Relaxed structures: Cu2GaBSe4

One point defect at a time was put into Cu2GaBSe4: Se interstitial; O interstitial. The perfect cell has 32 atoms. Its lattice was held, and the atoms relaxed.

Cu2GaBSe4 (I-4), relaxed in PBEsol (VASP):
{"group": "I-4", "cell": {"a": 5.392, "c": 10.448}, "sites": [["B", "2b", 0, 0, 0.5], ["Cu", "2a", 0, 0, 0], ["Cu", "2c", 0, 0.5, 0.25], ["Ga", "2d", 0, 0.5, 0.75], ["Se", "8g", 0.2196, 0.2299, 0.387]]}

A neutral Se interstitial in Cu2GaBSe4 (I-4), 32-atom cell, relaxed in PBEsol (VASP):
33
Lattice="5.3924 -5.3924 0 -5.3924 -5.3924 0 0 5.3924 -10.4481" pbc="T T T"
Cu 0.109 -5.163 -10.221
B 2.604 -2.79 -10.168
Se -1.566 -3.827 -9.246
Se 1.283 -1.555 -9.189
Se -3.94 -1.532 -9.239
Se -1.568 1.293 -9.121
Ga 2.606 -0.023 -7.914
Cu -0.01 2.569 -7.945
Cu -0.152 -2.692 -7.761
Ga -2.726 -0.171 -7.679
Se 4.132 -1.337 -6.626
Se 1.071 -4.234 -6.488
Se 1.197 1.249 -6.446
Se -1.198 -1.282 -6.23
B -0.17 -5.504 -5.418
Cu 2.609 -2.764 -5.388
B 0.044 0.031 -5.239
Cu -2.793 -2.727 -5.102
Se 1.105 -6.493 -4.169
Se -1.257 -4.32 -4.189
Se 4.276 -4.007 -4.189
Se 1.404 -1.107 -4.16
Cu 2.505 -4.916 -3.012
Ga 0.196 -2.796 -2.977
Ga 0.07 -8.033 -2.585
Cu -2.666 -5.333 -2.587
Se -1.891 -1.666 -2.599
Se -1.549 -6.87 -1.214
Se 1.432 -3.941 -1.201
Se -3.851 -3.914 -1.129
Se -1.202 -1.726 -0.377
Cu -0.06 -5.418 -0.024
B 2.644 -2.681 -0.037

A neutral O interstitial in Cu2GaBSe4 (I-4), 32-atom cell, relaxed in PBEsol (VASP):
33
Lattice="5.3924 -5.3924 0 -5.3924 -5.3924 0 0 5.3924 -10.4481" pbc="T T T"
Cu -0.222 0.149 -10.37
O 2.093 -1.486 -10.283
Se -1.484 -4.101 -9.314
Se -3.879 -1.596 -9.301
Se -1.582 1.667 -9.24
Se 0.935 -1.273 -8.84
Ga -2.695 -0.011 -7.911
Cu 0.05 2.665 -7.86
Cu -0.22 -2.961 -7.719
Ga 2.622 0.028 -7.686
Se 1.211 -4.232 -6.398
Se 4.249 -1.268 -6.444
Se -1.154 -1.194 -6.421
Se 1.213 1.349 -6.29
Cu 2.761 -2.755 -5.313
B 0.036 -5.468 -5.223
Cu -2.571 -2.664 -5.154
B 0.059 0.013 -5.208
Se -1.177 -4.278 -4.056
Se 4.181 -4.22 -4.058
Se 1.339 -1.228 -4.128
Se 1.278 -6.605 -4.013
Ga 0.208 -2.832 -2.729
Ga 0.067 -8.161 -2.611
Cu -2.599 -5.518 -2.634
Cu 2.793 -5.436 -2.633
Se -1.277 -1.558 -1.415
Se -3.806 -4.04 -1.267
Se 1.542 -4.084 -1.155
Se -1.447 -6.948 -1.15
B -2.645 -2.624 -0.238
Cu 0.088 -0.103 -0.093
B 2.73 -2.812 -0.015
